Relaxed structures: SiH4

Hydrostatic pressure was applied to SiH4. The atoms and the lattice relaxed at each pressure.

SiH4 (C2/c), relaxed in HSE06+D3 (VASP) (doubtful: two programs disagree under rev-vdW-DF2):
{"group": "C2/c", "cell": {"a": 8.505, "b": 4.42, "c": 8.215, "beta": 118.62}, "sites": [["H", "8f", 0.0252, 0.2746, 0.4077], ["H", "8f", 0.1602, 0.1132, 0.8071], ["Si", "4e", 0, 0.0801, 0.25]]}

SiH4 (C2/c), relaxed in r2SCAN+D3(BJ) (VASP) (doubtful: two programs disagree under rev-vdW-DF2):
{"group": "C2/c", "cell": {"a": 8.152, "b": 4.248, "c": 7.894, "beta": 117.96}, "sites": [["H", "8f", 0.0276, 0.2779, 0.4139], ["H", "8f", 0.1656, 0.1257, 0.8059], ["Si", "4e", 0, 0.0754, 0.25]]}

SiH4 (C2/c), relaxed in PBEsol+D3(BJ) (GPAW):
{"group": "C2/c", "cell": {"a": 7.667, "b": 4.136, "c": 7.189, "beta": 114.76}, "sites": [["H", "8f", 0.018, 0.2929, 0.4264], ["H", "8f", 0.1753, 0.1282, 0.813], ["Si", "4e", 0, 0.0802, 0.25]]}

SiH4 (C2/c), relaxed in vdW-DF3-opt1 (Quantum ESPRESSO):
{"group": "C2/c", "cell": {"a": 8.062, "b": 4.231, "c": 7.736, "beta": 117.65}, "sites": [["H", "8f", 0.0247, 0.2835, 0.4176], ["H", "8f", 0.1694, 0.1263, 0.8103], ["Si", "4e", 0, 0.0776, 0.25]]}

SiH4 (C2/c), relaxed in PBEsol+D3 (SIESTA) (doubtful: it relaxed to a cell whose proportions differ from the given one's by over 8%):
{"group": "C2/c", "cell": {"a": 7.903, "b": 4.267, "c": 7.262, "beta": 115.11}, "sites": [["H", "8f", 0.0113, 0.2941, 0.4242], ["H", "8f", 0.1732, 0.1172, 0.82], ["Si", "4e", 0, 0.0857, 0.25]]}

SiH4 (C2/c), at 2 GPa, relaxed in HSE06+D3 (VASP) (doubtful: two programs disagree under rev-vdW-DF2):
{"group": "C2/c", "cell": {"a": 7.735, "b": 4.047, "c": 7.461, "beta": 117.67}, "sites": [["H", "8f", 0.029, 0.2856, 0.4226], ["H", "8f", 0.1739, 0.1381, 0.8091], ["Si", "4e", 0, 0.0725, 0.25]]}

SiH4 (C2/c), at 2 GPa, relaxed in vdW-DF3-opt1 (Quantum ESPRESSO):
{"group": "C2/c", "cell": {"a": 7.574, "b": 3.945, "c": 7.306, "beta": 118.07}, "sites": [["H", "8f", 0.0314, 0.2926, 0.4286], ["H", "8f", 0.1799, 0.1472, 0.8116], ["Si", "4e", 0, 0.0713, 0.25]]}

SiH4 (C2/c), at 2 GPa, relaxed in PBEsol+D3 (SIESTA) (doubtful: it relaxed to a cell whose proportions differ from the given one's by over 8%):
{"group": "C2/c", "cell": {"a": 7.355, "b": 4.003, "c": 6.804, "beta": 114.69}, "sites": [["H", "8f", 0.0168, 0.3021, 0.4365], ["H", "8f", 0.1851, 0.137, 0.8206], ["Si", "4e", 0, 0.0784, 0.25]]}

SiH4 (C2/c), at 4 GPa, relaxed in HSE06+D3 (VASP) (doubtful: two programs disagree under rev-vdW-DF2):
{"group": "C2/c", "cell": {"a": 7.425, "b": 3.87, "c": 7.186, "beta": 117.95}, "sites": [["H", "8f", 0.0334, 0.29, 0.4297], ["H", "8f", 0.1807, 0.1531, 0.8103], ["Si", "4e", 0, 0.0669, 0.25]]}

SiH4 (C2/c), at 4 GPa, relaxed in rev-vdW-DF2 (VASP) (doubtful: two programs disagree under rev-vdW-DF2):
{"group": "C2/c", "cell": {"a": 7.437, "b": 3.823, "c": 7.232, "beta": 119.22}, "sites": [["H", "8f", 0.0369, 0.2928, 0.9318], ["H", "8f", 0.1834, 0.1592, 0.3119], ["Si", "4e", 0, 0.0654, 0.75]]}

SiH4 (C2/c), at 4 GPa, relaxed in r2SCAN+D3(BJ) (VASP) (doubtful: two programs disagree under rev-vdW-DF2):
{"group": "C2/c", "cell": {"a": 7.405, "b": 3.801, "c": 7.222, "beta": 119.17}, "sites": [["H", "8f", 0.0379, 0.2905, 0.4308], ["H", "8f", 0.1821, 0.16, 0.8099], ["Si", "4e", 0, 0.0641, 0.25]]}

SiH4 (C2/c), at 4 GPa, relaxed in vdW-DF3-opt1 (Quantum ESPRESSO):
{"group": "C2/c", "cell": {"a": 7.334, "b": 3.807, "c": 7.09, "beta": 118.27}, "sites": [["H", "8f", 0.0352, 0.297, 0.4345], ["H", "8f", 0.1853, 0.1589, 0.8126], ["Si", "4e", 0, 0.0673, 0.25]]}

SiH4 (C2/c), at 4 GPa, relaxed in PBEsol+D3 (SIESTA) (doubtful: it relaxed to a cell whose proportions differ from the given one's by over 8%):
{"group": "C2/c", "cell": {"a": 7.083, "b": 3.876, "c": 6.586, "beta": 114.24}, "sites": [["H", "8f", 0.0204, 0.3059, 0.4425], ["H", "8f", 0.1911, 0.1483, 0.8207], ["Si", "4e", 0, 0.0735, 0.25]]}

SiH4 (C2/c), at 6 GPa, relaxed in HSE06+D3 (VASP) (doubtful: two programs disagree under rev-vdW-DF2):
{"group": "C2/c", "cell": {"a": 7.209, "b": 3.754, "c": 6.993, "beta": 117.93}, "sites": [["H", "8f", 0.0366, 0.2938, 0.4348], ["H", "8f", 0.1854, 0.1631, 0.8107], ["Si", "4e", 0, 0.0636, 0.25]]}

SiH4 (C2/c), at 6 GPa, relaxed in rev-vdW-DF2 (VASP) (doubtful: two programs disagree under rev-vdW-DF2):
{"group": "C2/c", "cell": {"a": 7.254, "b": 3.722, "c": 7.062, "beta": 119.22}, "sites": [["H", "8f", 0.0396, 0.2961, 0.9362], ["H", "8f", 0.1873, 0.168, 0.3125], ["Si", "4e", 0, 0.0625, 0.75]]}

SiH4 (C2/c), at 6 GPa, relaxed in r2SCAN+D3(BJ) (VASP) (doubtful: two programs disagree under rev-vdW-DF2):
{"group": "C2/c", "cell": {"a": 7.24, "b": 3.703, "c": 7.072, "beta": 119.42}, "sites": [["H", "8f", 0.0406, 0.2931, 0.9349], ["H", "8f", 0.186, 0.169, 0.311], ["Si", "4e", 0, 0.0607, 0.75]]}

SiH4 (C2/c), at 6 GPa, relaxed in vdW-DF3-opt1 (Quantum ESPRESSO):
{"group": "C2/c", "cell": {"a": 7.166, "b": 3.713, "c": 6.938, "beta": 118.35}, "sites": [["H", "8f", 0.0379, 0.3, 0.4386], ["H", "8f", 0.1891, 0.1675, 0.8134], ["Si", "4e", 0, 0.0645, 0.25]]}

SiH4 (C2/c), at 6 GPa, relaxed in PBEsol+D3 (SIESTA) (doubtful: it relaxed to a cell whose proportions differ from the given one's by over 8%):
{"group": "C2/c", "cell": {"a": 6.885, "b": 3.792, "c": 6.424, "beta": 113.66}, "sites": [["H", "8f", 0.0234, 0.3084, 0.4472], ["H", "8f", 0.1954, 0.1566, 0.8202], ["Si", "4e", 0, 0.0699, 0.25]]}

SiH4 (C2/c), at 8 GPa, relaxed in HSE06+D3 (VASP) (doubtful: two programs disagree under rev-vdW-DF2):
{"group": "C2/c", "cell": {"a": 7.073, "b": 3.658, "c": 6.879, "beta": 118.39}, "sites": [["H", "8f", 0.04, 0.2961, 0.4385], ["H", "8f", 0.189, 0.1726, 0.8115], ["Si", "4e", 0, 0.06, 0.25]]}

SiH4 (C2/c), at 8 GPa, relaxed in rev-vdW-DF2 (VASP) (doubtful: two programs disagree under rev-vdW-DF2):
{"group": "C2/c", "cell": {"a": 7.117, "b": 3.644, "c": 6.939, "beta": 119.32}, "sites": [["H", "8f", 0.0421, 0.2983, 0.9397], ["H", "8f", 0.1904, 0.1757, 0.313], ["Si", "4e", 0, 0.0598, 0.75]]}

SiH4 (C2/c), at 8 GPa, relaxed in r2SCAN+D3(BJ) (VASP) (doubtful: two programs disagree under rev-vdW-DF2):
{"group": "C2/c", "cell": {"a": 7.109, "b": 3.628, "c": 6.951, "beta": 119.53}, "sites": [["H", "8f", 0.0426, 0.2952, 0.9381], ["H", "8f", 0.189, 0.176, 0.3117], ["Si", "4e", 0, 0.0582, 0.75]]}

SiH4 (C2/c), at 8 GPa, relaxed in PBEsol+D3(BJ) (GPAW):
{"group": "C2/c", "cell": {"a": 6.754, "b": 3.64, "c": 6.402, "beta": 115.25}, "sites": [["H", "8f", 0.0331, 0.3107, 0.4493], ["H", "8f", 0.1973, 0.171, 0.8184], ["Si", "4e", 0, 0.0657, 0.25]]}

SiH4 (C2/c), at 8 GPa, relaxed in vdW-DF3-opt1 (Quantum ESPRESSO):
{"group": "C2/c", "cell": {"a": 7.037, "b": 3.639, "c": 6.823, "beta": 118.44}, "sites": [["H", "8f", 0.0403, 0.3023, 0.4419], ["H", "8f", 0.1921, 0.1747, 0.814], ["Si", "4e", 0, 0.062, 0.25]]}

SiH4 (C2/c), at 8 GPa, relaxed in PBEsol+D3 (SIESTA) (doubtful: it relaxed to a cell whose proportions differ from the given one's by over 8%):
{"group": "C2/c", "cell": {"a": 6.742, "b": 3.729, "c": 6.294, "beta": 113.38}, "sites": [["H", "8f", 0.026, 0.3106, 0.451], ["H", "8f", 0.1986, 0.1631, 0.8209], ["Si", "4e", 0, 0.0671, 0.25]]}
